Relaxed structures: Sn2SO5

In Sn2SO5, every S atom was replaced by Se or Te. Each began in the structure of Sn2SO5, and the atoms and the lattice relaxed within its symmetry.

Sn2SO5 (P-421c), relaxed in HSE06:
{"group": "P-42_1c", "cell": {"a": 11.184, "c": 8.982}, "sites": [["O", "8e", 0.015, 0.1247, 0.8874], ["O", "8e", 0.1104, 0.8291, 0.6055], ["O", "8e", 0.1549, 0.3231, 0.4397], ["O", "8e", 0.1597, 0.1857, 0.645], ["O", "8e", 0.1621, 0.718, 0.9993], ["S", "8e", 0.207, 0.2104, 0.4919], ["Sn", "8e", 0.0028, 0.1589, 0.1327], ["Sn", "8e", 0.0135, 0.2852, 0.7563]]}

Sn2SO5 (P-421c), relaxed in PBEsol:
{"group": "P-42_1c", "cell": {"a": 10.989, "c": 8.946}, "sites": [["O", "8e", 0.0166, 0.1253, 0.8873], ["O", "8e", 0.105, 0.8312, 0.6044], ["O", "8e", 0.154, 0.7109, 0.003], ["O", "8e", 0.1573, 0.3233, 0.4448], ["O", "8e", 0.167, 0.1815, 0.6511], ["S", "8e", 0.206, 0.7889, 0.5062], ["Sn", "8e", 0.0094, 0.1608, 0.1355], ["Sn", "8e", 0.0185, 0.2894, 0.7584]]}

Sn2SO5 (P-421c), relaxed in r2SCAN:
{"group": "P-42_1c", "cell": {"a": 10.974, "c": 8.975}, "sites": [["O", "8e", 0.0173, 0.1266, 0.8881], ["O", "8e", 0.1011, 0.8318, 0.5985], ["O", "8e", 0.1528, 0.3202, 0.4381], ["O", "8e", 0.1575, 0.7141, 0.0058], ["O", "8e", 0.1662, 0.1866, 0.6503], ["S", "8e", 0.2064, 0.7917, 0.5076], ["Sn", "8e", 0.0056, 0.1618, 0.1338], ["Sn", "8e", 0.0166, 0.2897, 0.757]]}

Sn2SeO5 (P-421c), relaxed in PBEsol:
{"group": "P-42_1c", "cell": {"a": 11.195, "c": 9.178}, "sites": [["O", "8e", 0.0187, 0.1238, 0.8914], ["O", "8e", 0.0913, 0.8352, 0.6067], ["O", "8e", 0.1382, 0.7085, 0.0063], ["O", "8e", 0.1537, 0.3316, 0.443], ["O", "8e", 0.1715, 0.1812, 0.6695], ["Se", "8e", 0.203, 0.7863, 0.5046], ["Sn", "8e", 0.0084, 0.1582, 0.1329], ["Sn", "8e", 0.0209, 0.2867, 0.7689]]}

Sn2SeO5 (P-421c), relaxed in r2SCAN:
{"group": "P-42_1c", "cell": {"a": 11.136, "c": 9.244}, "sites": [["O", "8e", 0.0214, 0.1264, 0.8932], ["O", "8e", 0.0845, 0.8353, 0.599], ["O", "8e", 0.1408, 0.7097, 0.0113], ["O", "8e", 0.1498, 0.3267, 0.4356], ["O", "8e", 0.173, 0.1861, 0.6674], ["Se", "8e", 0.2012, 0.7885, 0.5066], ["Sn", "8e", 0.0046, 0.1608, 0.1302], ["Sn", "8e", 0.0222, 0.2879, 0.7676]]}

Sn2TeO5 (P-421c), relaxed in PBEsol:
{"group": "P-42_1c", "cell": {"a": 10.217, "c": 10.362}, "sites": [["O", "8e", 0.0155, 0.8493, 0.5811], ["O", "8e", 0.0277, 0.1383, 0.9065], ["O", "8e", 0.1175, 0.3081, 0.4202], ["O", "8e", 0.1403, 0.6794, 0.0175], ["O", "8e", 0.1917, 0.8017, 0.3038], ["Sn", "8e", 0.0037, 0.8164, 0.1126], ["Sn", "8e", 0.0375, 0.3087, 0.7934], ["Te", "8e", 0.17, 0.819, 0.4825]]}

Sn2TeO5 (P-421c), relaxed in r2SCAN:
{"group": "P-42_1c", "cell": {"a": 10.333, "c": 10.466}, "sites": [["O", "8e", 0.0178, 0.8487, 0.5743], ["O", "8e", 0.0335, 0.1437, 0.9103], ["O", "8e", 0.1159, 0.3078, 0.418], ["O", "8e", 0.1487, 0.6839, 0.016], ["O", "8e", 0.191, 0.1972, 0.692], ["Sn", "8e", 0.0127, 0.8128, 0.1092], ["Sn", "8e", 0.0386, 0.3092, 0.7957], ["Te", "8e", 0.1733, 0.8246, 0.4832]]}

Sn2SeO5 (P-421c), held on the lattice of Sn2SO5, relaxed in HSE06:
{"group": "P-42_1c", "cell": {"a": 11.196, "c": 8.978}, "sites": [["O", "8e", 0.0197, 0.1258, 0.8919], ["O", "8e", 0.0879, 0.8341, 0.6008], ["O", "8e", 0.1415, 0.71, 0.0098], ["O", "8e", 0.1511, 0.3269, 0.4382], ["O", "8e", 0.173, 0.1865, 0.6713], ["Se", "8e", 0.2025, 0.7873, 0.5052], ["Sn", "8e", 0.0043, 0.1578, 0.1354], ["Sn", "8e", 0.0206, 0.2893, 0.7691]]}

Sn2SeO5 (P-421c), held on the lattice of Sn2SO5, relaxed in PBEsol:
{"group": "P-42_1c", "cell": {"a": 10.989, "c": 8.946}, "sites": [["O", "8e", 0.0208, 0.1257, 0.8911], ["O", "8e", 0.0789, 0.8362, 0.5989], ["O", "8e", 0.1317, 0.699, 0.0134], ["O", "8e", 0.1527, 0.3246, 0.4445], ["O", "8e", 0.1805, 0.8179, 0.3209], ["Se", "8e", 0.1953, 0.7821, 0.5025], ["Sn", "8e", 0.0123, 0.1593, 0.1381], ["Sn", "8e", 0.0262, 0.293, 0.7691]]}

Sn2SeO5 (P-421c), held on the lattice of Sn2SO5, relaxed in r2SCAN:
{"group": "P-42_1c", "cell": {"a": 10.978, "c": 8.974}, "sites": [["O", "8e", 0.0221, 0.1273, 0.8924], ["O", "8e", 0.0764, 0.8357, 0.5943], ["O", "8e", 0.1353, 0.7026, 0.0155], ["O", "8e", 0.1499, 0.3225, 0.4388], ["O", "8e", 0.1809, 0.1851, 0.6765], ["Se", "8e", 0.1957, 0.7847, 0.504], ["Sn", "8e", 0.0085, 0.1603, 0.1366], ["Sn", "8e", 0.0258, 0.2938, 0.769]]}
